Orthorhombic NdIr2Cd from first principles

NdIr2Cd was built from NdCo2In (Pmma) by replacing In by Cd, then replacing Co by Ir.

VASP relaxed the cell in PBEsol, with PBE PAW potentials (Cd, Nd_3, Ir), a 450 eV cutoff, Gaussian smearing of 0.1 eV. That geometry also served for the hybrid HSE06 (VASP). A copy was also relaxed with the machine-learned potential MACE-MPA-0.

Computing times, on virtual CPUs of a shared Intel Xeon server
Method | k-points | One run
PBEsol (VASP) | 8×10×6 | 3.1 min on 2 CPUs
r2SCAN (VASP) | 8×10×6 | 2.8 min on 12 CPUs
HSE06 (VASP) | 6×8×6 | 28 min on 16 CPUs
HSE12s (VASP) | 6×8×6 | 39 min on 16 CPUs
MACE-MPA-0 | n/a | under 1 s on 1 CPU
One run is the wall time to compute the 8-atom cell from scratch, at fixed geometry with those k-points, plus any analysis of its bands, orbitals and charges, which differs between methods. HSE06 (VASP) takes its exact exchange from every second k-point along each axis. HSE12s (VASP) takes its exact exchange from every second k-point along each axis.

PBEsol: The 4f electrons are frozen in the core as in Nd3+, so there are no 4f levels or moments. HSE06: The 4f electrons are frozen in the core as in Nd3+, so there are no 4f levels or moments. HSE06 tends to make a metal's bands too wide and its moments too large, so a GGA is often nearer to measurement. The density of states is a broadened average over interpolated bands, and can be 20% or more from the value at the Fermi level itself.

The crystal is orthorhombic (Pmma). Its primitive cell in extended XYZ format, in Å:
8
Lattice="5.2651 0 0 0 4.3277 0 0 0 7.1367" pbc="T T T"
Ir 2.633 2.164 0
Ir 0 2.164 0
Ir 3.949 0 6.309
Ir 1.316 0 0.827
Cd 3.949 2.164 4.552
Cd 1.316 2.164 2.585
Nd 3.949 0 2.058
Nd 1.316 0 5.079

Property | Method and value
Formation energy (eV/atom) | PBEsol gives −0.317, MACE-MPA-0 gives −0.368
Volume per atom (Å³) | PBEsol gives 20.33, MACE-MPA-0 gives 21.58
Bulk modulus (GPa) | MACE-MPA-0 gives 96
Density of states at E_F (states/eV per atom) | PBEsol gives 0.91, HSE06 gives 0.51
Highest phonon at Γ (cm⁻¹) | MACE-MPA-0 gives 166

It has no band gap in PBEsol, and the states at the Fermi level are mainly Ir d. It has none in HSE06 or HSE12s either. All-electron WC in the program FLEUR disagrees on the density of states at E_F, giving 6.19 states/eV per atom. OFR2 in the program VASP has no result, as it failed a test of convergence.

At 0 K, r2SCAN in the program VASP finds no imaginary vibration at the zone centre.